Relaxed structures: Ti5Zn2Al

In Ti5Zn2Al, every Ti atom was replaced by V, Zr or Hf. Each began in the structure of Ti5Zn2Al, and the atoms and the lattice relaxed within its symmetry.

Ti5Zn2Al (I4/mmm), relaxed in PBEsol (our DFT code):
{"group": "I4/mmm", "cell": {"a": 3.954, "c": 15.838}, "sites": [["Al", "2b", 0, 0, 0.5], ["Ti", "2a", 0, 0, 0], ["Ti", "8g", 0, 0.5, 0.1273], ["Zn", "4e", 0, 0, 0.2501]]}

Ti5Zn2Al (I4/mmm), relaxed in BEEF-vdW (VASP):
{"group": "I4/mmm", "cell": {"a": 4.007, "c": 16.113}, "sites": [["Al", "2b", 0, 0, 0.5], ["Ti", "2a", 0, 0, 0], ["Ti", "8g", 0, 0.5, 0.1259], ["Zn", "4e", 0, 0, 0.2501]]}

Ti5Zn2Al (I4/mmm), relaxed in HSE06 (our DFT code):
{"group": "I4/mmm", "cell": {"a": 3.973, "c": 16.229}, "sites": [["Al", "2b", 0, 0, 0.5], ["Ti", "2a", 0, 0, 0], ["Ti", "8g", 0, 0.5, 0.1261], ["Zn", "4e", 0, 0, 0.2505]]}

V5Zn2Al (I4/mmm), relaxed in PBEsol (our DFT code):
{"group": "I4/mmm", "cell": {"a": 3.575, "c": 16.573}, "sites": [["Al", "2b", 0, 0, 0.5], ["V", "2a", 0, 0, 0], ["V", "8g", 0, 0.5, 0.1249], ["Zn", "4e", 0, 0, 0.2492]]}

V5Zn2Al (I4/mmm), relaxed in BEEF-vdW (VASP):
{"group": "I4/mmm", "cell": {"a": 3.631, "c": 16.822}, "sites": [["Al", "2b", 0, 0, 0.5], ["V", "2a", 0, 0, 0], ["V", "8g", 0, 0.5, 0.1238], ["Zn", "4e", 0, 0, 0.249]]}

V5Zn2Al (I4/mmm), relaxed in HSE06 (our DFT code):
{"group": "I4/mmm", "cell": {"a": 3.585, "c": 16.771}, "sites": [["Al", "2b", 0, 0, 0.5], ["V", "2a", 0, 0, 0], ["V", "8g", 0, 0.5, 0.1233], ["Zn", "4e", 0, 0, 0.2481]]}

Zr5Zn2Al (I4/mmm), relaxed in PBEsol (our DFT code):
{"group": "I4/mmm", "cell": {"a": 4.333, "c": 16.266}, "sites": [["Al", "2b", 0, 0, 0.5], ["Zn", "4e", 0, 0, 0.2499], ["Zr", "2a", 0, 0, 0], ["Zr", "8g", 0, 0.5, 0.1318]]}

Zr5Zn2Al (I4/mmm), relaxed in BEEF-vdW (VASP):
{"group": "I4/mmm", "cell": {"a": 4.392, "c": 16.58}, "sites": [["Al", "2b", 0, 0, 0.5], ["Zn", "4e", 0, 0, 0.2499], ["Zr", "2a", 0, 0, 0], ["Zr", "8g", 0, 0.5, 0.1307]]}

Zr5Zn2Al (I4/mmm), relaxed in HSE06 (our DFT code):
{"group": "I4/mmm", "cell": {"a": 4.37, "c": 16.578}, "sites": [["Al", "2b", 0, 0, 0.5], ["Zn", "4e", 0, 0, 0.2502], ["Zr", "2a", 0, 0, 0], ["Zr", "8g", 0, 0.5, 0.131]]}

Hf5Zn2Al (I4/mmm), relaxed in PBEsol (our DFT code):
{"group": "I4/mmm", "cell": {"a": 4.272, "c": 16.245}, "sites": [["Al", "2b", 0, 0, 0.5], ["Hf", "2a", 0, 0, 0], ["Hf", "8g", 0, 0.5, 0.1312], ["Zn", "4e", 0, 0, 0.2503]]}

Hf5Zn2Al (I4/mmm), relaxed in BEEF-vdW (VASP):
{"group": "I4/mmm", "cell": {"a": 4.329, "c": 16.543}, "sites": [["Al", "2b", 0, 0, 0.5], ["Hf", "2a", 0, 0, 0], ["Hf", "8g", 0, 0.5, 0.1302], ["Zn", "4e", 0, 0, 0.2504]]}

Hf5Zn2Al (I4/mmm), relaxed in HSE06 (our DFT code):
{"group": "I4/mmm", "cell": {"a": 4.324, "c": 16.599}, "sites": [["Al", "2b", 0, 0, 0.5], ["Hf", "2a", 0, 0, 0], ["Hf", "8g", 0, 0.5, 0.1311], ["Zn", "4e", 0, 0, 0.2507]]}

Hf5Zn2Al (I4/mmm), held on the lattice of Ti5Zn2Al, relaxed in r2SCAN (our DFT code):
{"group": "I4/mmm", "cell": {"a": 3.992, "c": 15.955}, "sites": [["Al", "2b", 0, 0, 0.5], ["Hf", "2a", 0, 0, 0], ["Hf", "8g", 0, 0.5, 0.1308], ["Zn", "4e", 0, 0, 0.2502]]}

Hf5Zn2Al (I4/mmm), held on the lattice of Ti5Zn2Al, relaxed in PBEsol (our DFT code):
{"group": "I4/mmm", "cell": {"a": 3.954, "c": 15.838}, "sites": [["Al", "2b", 0, 0, 0.5], ["Hf", "2a", 0, 0, 0], ["Hf", "8g", 0, 0.5, 0.1304], ["Zn", "4e", 0, 0, 0.25]]}

Hf5Zn2Al (I4/mmm), held on the lattice of Ti5Zn2Al, relaxed in BEEF-vdW (VASP):
{"group": "I4/mmm", "cell": {"a": 4.007, "c": 16.113}, "sites": [["Al", "2b", 0, 0, 0.5], ["Hf", "2a", 0, 0, 0], ["Hf", "8g", 0, 0.5, 0.1301], ["Zn", "4e", 0, 0, 0.2502]]}

Hf5Zn2Al (I4/mmm), held on the lattice of Ti5Zn2Al, relaxed in HSE06 (our DFT code):
{"group": "I4/mmm", "cell": {"a": 3.973, "c": 16.227}, "sites": [["Al", "2b", 0, 0, 0.5], ["Hf", "2a", 0, 0, 0], ["Hf", "8g", 0, 0.5, 0.13], ["Zn", "4e", 0, 0, 0.2503]]}
